Relaxed structures: CuGeO3

In CuGeO3, one Ge atom in 8 was replaced by V, Zn or As. All runs used one cell of 40 atoms, in which the atoms and the lattice relaxed.

V substituting for Ge in CuGeO3 (Pmma), 1 in 8, spin-polarized, not the ground state, relaxed in r2SCAN+D3(BJ):
{"group": "Amm2", "cell": {"a": 8.224, "b": 11.801, "c": 9.661}, "sites": [["Cu", "8f", 0.2503, 0.1251, 0.3758], ["Cu", "8f", 0.2508, 0.125, 0.8748], ["Ge", "2a", 0, 0, 0.0901], ["Ge", "2a", 0, 0, 0.5915], ["Ge", "2b", 0.5, 0, 0.1599], ["Ge", "4d", 0, 0.2498, 0.592], ["Ge", "4e", 0.5, 0.2482, 0.1581], ["O", "4c", 0.1729, 0, 0.9856], ["O", "4c", 0.175, 0, 0.4897], ["O", "4c", 0.3271, 0, 0.2643], ["O", "4c", 0.3373, 0, 0.7643], ["O", "4d", 0, 0.1245, 0.6954], ["O", "4d", 0, 0.1246, 0.1937], ["O", "4e", 0.5, 0.1234, 0.0555], ["O", "4e", 0.5, 0.1298, 0.5522], ["O", "8f", 0.1724, 0.2493, 0.4872], ["O", "8f", 0.3272, 0.2496, 0.263], ["V", "2b", 0.5, 0, 0.6536]]}

V substituting for Ge in CuGeO3 (Pmma), 1 in 8, spin-polarized, not the ground state, relaxed in rVV10:
{"group": "Amm2", "cell": {"a": 8.277, "b": 12.088, "c": 9.892}, "sites": [["Cu", "8f", 0.2471, 0.1241, 0.3741], ["Cu", "8f", 0.2504, 0.1266, 0.8763], ["Ge", "2a", 0, 0, 0.0877], ["Ge", "2a", 0, 0, 0.5918], ["Ge", "2b", 0.5, 0, 0.1589], ["Ge", "4d", 0, 0.2491, 0.5922], ["Ge", "4e", 0.5, 0.2466, 0.1606], ["O", "4c", 0.1756, 0, 0.9827], ["O", "4c", 0.1781, 0, 0.4903], ["O", "4c", 0.3232, 0, 0.2616], ["O", "4c", 0.3355, 0, 0.7592], ["O", "4d", 0, 0.1241, 0.6959], ["O", "4d", 0, 0.1243, 0.1918], ["O", "4e", 0.5, 0.1238, 0.0549], ["O", "4e", 0.5, 0.1273, 0.5597], ["O", "8f", 0.1762, 0.2478, 0.4887], ["O", "8f", 0.3237, 0.2491, 0.2634], ["V", "2b", 0.5, 0, 0.6539]]}

V substituting for Ge in CuGeO3 (Pmma), 1 in 8, spin-polarized, not the ground state, relaxed in r2SCAN+rVV10:
{"group": "Amm2", "cell": {"a": 8.161, "b": 11.808, "c": 9.66}, "sites": [["Cu", "8f", 0.2504, 0.1251, 0.3758], ["Cu", "8f", 0.2508, 0.125, 0.8748], ["Ge", "2a", 0, 0, 0.0916], ["Ge", "2a", 0, 0, 0.5928], ["Ge", "2b", 0.5, 0, 0.1585], ["Ge", "4d", 0, 0.2498, 0.5934], ["Ge", "4e", 0.5, 0.2482, 0.1567], ["O", "4c", 0.174, 0, 0.9866], ["O", "4c", 0.1763, 0, 0.4907], ["O", "4c", 0.3261, 0, 0.2634], ["O", "4c", 0.3364, 0, 0.7635], ["O", "4d", 0, 0.1244, 0.6968], ["O", "4d", 0, 0.1246, 0.1953], ["O", "4e", 0.5, 0.1234, 0.054], ["O", "4e", 0.5, 0.1298, 0.5507], ["O", "8f", 0.1735, 0.2493, 0.4881], ["O", "8f", 0.3261, 0.2496, 0.2621], ["V", "2b", 0.5, 0, 0.6522]]}

Zn substituting for Ge in CuGeO3 (Pmma), 1 in 8, spin-polarized, not the ground state, relaxed in r2SCAN+D3(BJ):
{"group": "Amm2", "cell": {"a": 8.233, "b": 11.71, "c": 9.591}, "sites": [["Cu", "8f", 0.2509, 0.1232, 0.8749], ["Cu", "8f", 0.2623, 0.1264, 0.3828], ["Ge", "2a", 0, 0, 0.0964], ["Ge", "2a", 0, 0, 0.5927], ["Ge", "2b", 0.5, 0, 0.1626], ["Ge", "4d", 0, 0.2487, 0.0917], ["Ge", "4e", 0.5, 0.2446, 0.6521], ["O", "4c", 0.1721, 0, 0.987], ["O", "4c", 0.1736, 0, 0.4888], ["O", "4c", 0.318, 0, 0.7705], ["O", "4c", 0.3267, 0, 0.2672], ["O", "4d", 0, 0.1251, 0.198], ["O", "4d", 0, 0.1265, 0.6946], ["O", "4e", 0.5, 0.1236, 0.0593], ["O", "4e", 0.5, 0.1367, 0.5302], ["O", "8f", 0.1727, 0.2461, 0.9857], ["O", "8f", 0.3284, 0.2453, 0.7639], ["Zn", "2b", 0.5, 0, 0.6409]]}

Zn substituting for Ge in CuGeO3 (Pmma), 1 in 8, spin-polarized, not the ground state, relaxed in rVV10:
{"group": "Amm2", "cell": {"a": 8.348, "b": 11.964, "c": 9.766}, "sites": [["Cu", "8f", 0.2503, 0.1233, 0.8743], ["Cu", "8f", 0.261, 0.1262, 0.3823], ["Ge", "2a", 0, 0, 0.0955], ["Ge", "2a", 0, 0, 0.593], ["Ge", "2b", 0.5, 0, 0.1628], ["Ge", "4d", 0, 0.2488, 0.0912], ["Ge", "4e", 0.5, 0.2454, 0.6527], ["O", "4c", 0.1749, 0, 0.9876], ["O", "4c", 0.1759, 0, 0.4894], ["O", "4c", 0.314, 0, 0.7685], ["O", "4c", 0.3243, 0, 0.2672], ["O", "4d", 0, 0.1251, 0.1978], ["O", "4d", 0, 0.1267, 0.6949], ["O", "4e", 0.5, 0.1231, 0.0589], ["O", "4e", 0.5, 0.1365, 0.5324], ["O", "8f", 0.1752, 0.2466, 0.9861], ["O", "8f", 0.3258, 0.2466, 0.7636], ["Zn", "2b", 0.5, 0, 0.6423]]}

Zn substituting for Ge in CuGeO3 (Pmma), 1 in 8, spin-polarized, not the ground state, relaxed in r2SCAN+rVV10:
{"group": "Amm2", "cell": {"a": 8.187, "b": 11.715, "c": 9.581}, "sites": [["Cu", "8f", 0.2509, 0.1231, 0.8749], ["Cu", "8f", 0.2621, 0.1264, 0.3826], ["Ge", "2a", 0, 0, 0.0978], ["Ge", "2a", 0, 0, 0.594], ["Ge", "2b", 0.5, 0, 0.1613], ["Ge", "4d", 0, 0.2486, 0.093], ["Ge", "4e", 0.5, 0.2446, 0.651], ["O", "4c", 0.1728, 0, 0.9878], ["O", "4c", 0.1742, 0, 0.4895], ["O", "4c", 0.3171, 0, 0.7698], ["O", "4c", 0.3258, 0, 0.2663], ["O", "4d", 0, 0.1251, 0.1996], ["O", "4d", 0, 0.1266, 0.6961], ["O", "4e", 0.5, 0.1237, 0.0578], ["O", "4e", 0.5, 0.1366, 0.5288], ["O", "8f", 0.1735, 0.246, 0.9864], ["O", "8f", 0.3276, 0.2453, 0.7631], ["Zn", "2b", 0.5, 0, 0.6399]]}

As substituting for Ge in CuGeO3 (Pmma), 1 in 8, spin-polarized, not the ground state, relaxed in r2SCAN+D3(BJ):
{"group": "Amm2", "cell": {"a": 8.25, "b": 11.79, "c": 9.747}, "sites": [["As", "2b", 0.5, 0, 0.6637], ["Cu", "8f", 0.2456, 0.124, 0.372], ["Cu", "8f", 0.2468, 0.1278, 0.8767], ["Ge", "2a", 0, 0, 0.0872], ["Ge", "2a", 0, 0, 0.5903], ["Ge", "2b", 0.5, 0, 0.1581], ["Ge", "4d", 0, 0.2484, 0.5913], ["Ge", "4e", 0.5, 0.2479, 0.1623], ["O", "4c", 0.1721, 0, 0.9832], ["O", "4c", 0.1726, 0, 0.4866], ["O", "4c", 0.3273, 0, 0.2614], ["O", "4c", 0.3328, 0, 0.7623], ["O", "4d", 0, 0.1237, 0.6948], ["O", "4d", 0, 0.1249, 0.1907], ["O", "4e", 0.5, 0.1205, 0.5622], ["O", "4e", 0.5, 0.1258, 0.0558], ["O", "8f", 0.1725, 0.2463, 0.4883], ["O", "8f", 0.3268, 0.2494, 0.2629]]}

As substituting for Ge in CuGeO3 (Pmma), 1 in 8, spin-polarized, not the ground state, relaxed in rVV10:
{"group": "Amm2", "cell": {"a": 8.337, "b": 12.042, "c": 9.922}, "sites": [["As", "2b", 0.5, 0, 0.6627], ["Cu", "8f", 0.246, 0.124, 0.3725], ["Cu", "8f", 0.2471, 0.1274, 0.8766], ["Ge", "2a", 0, 0, 0.0875], ["Ge", "2a", 0, 0, 0.5903], ["Ge", "2b", 0.5, 0, 0.1584], ["Ge", "4d", 0, 0.2486, 0.5912], ["Ge", "4e", 0.5, 0.2479, 0.1624], ["O", "4c", 0.1746, 0, 0.9837], ["O", "4c", 0.1758, 0, 0.4876], ["O", "4c", 0.3242, 0, 0.2607], ["O", "4c", 0.3305, 0, 0.7622], ["O", "4d", 0, 0.1238, 0.6951], ["O", "4d", 0, 0.1248, 0.1912], ["O", "4e", 0.5, 0.121, 0.5603], ["O", "4e", 0.5, 0.1257, 0.0555], ["O", "8f", 0.1754, 0.2468, 0.4886], ["O", "8f", 0.3241, 0.2496, 0.2626]]}

As substituting for Ge in CuGeO3 (Pmma), 1 in 8, spin-polarized, not the ground state, relaxed in r2SCAN+rVV10:
{"group": "Amm2", "cell": {"a": 8.178, "b": 11.796, "c": 9.75}, "sites": [["As", "2b", 0.5, 0, 0.6622], ["Cu", "8f", 0.2455, 0.124, 0.372], ["Cu", "8f", 0.2469, 0.1277, 0.8767], ["Ge", "2a", 0, 0, 0.0888], ["Ge", "2a", 0, 0, 0.5916], ["Ge", "2b", 0.5, 0, 0.1566], ["Ge", "4d", 0, 0.2484, 0.5928], ["Ge", "4e", 0.5, 0.248, 0.1608], ["O", "4c", 0.1733, 0, 0.9843], ["O", "4c", 0.1739, 0, 0.4875], ["O", "4c", 0.3261, 0, 0.2604], ["O", "4c", 0.3316, 0, 0.7614], ["O", "4d", 0, 0.1237, 0.6962], ["O", "4d", 0, 0.1249, 0.1923], ["O", "4e", 0.5, 0.1205, 0.5607], ["O", "4e", 0.5, 0.1258, 0.0543], ["O", "8f", 0.1738, 0.2464, 0.4891], ["O", "8f", 0.3256, 0.2495, 0.262]]}
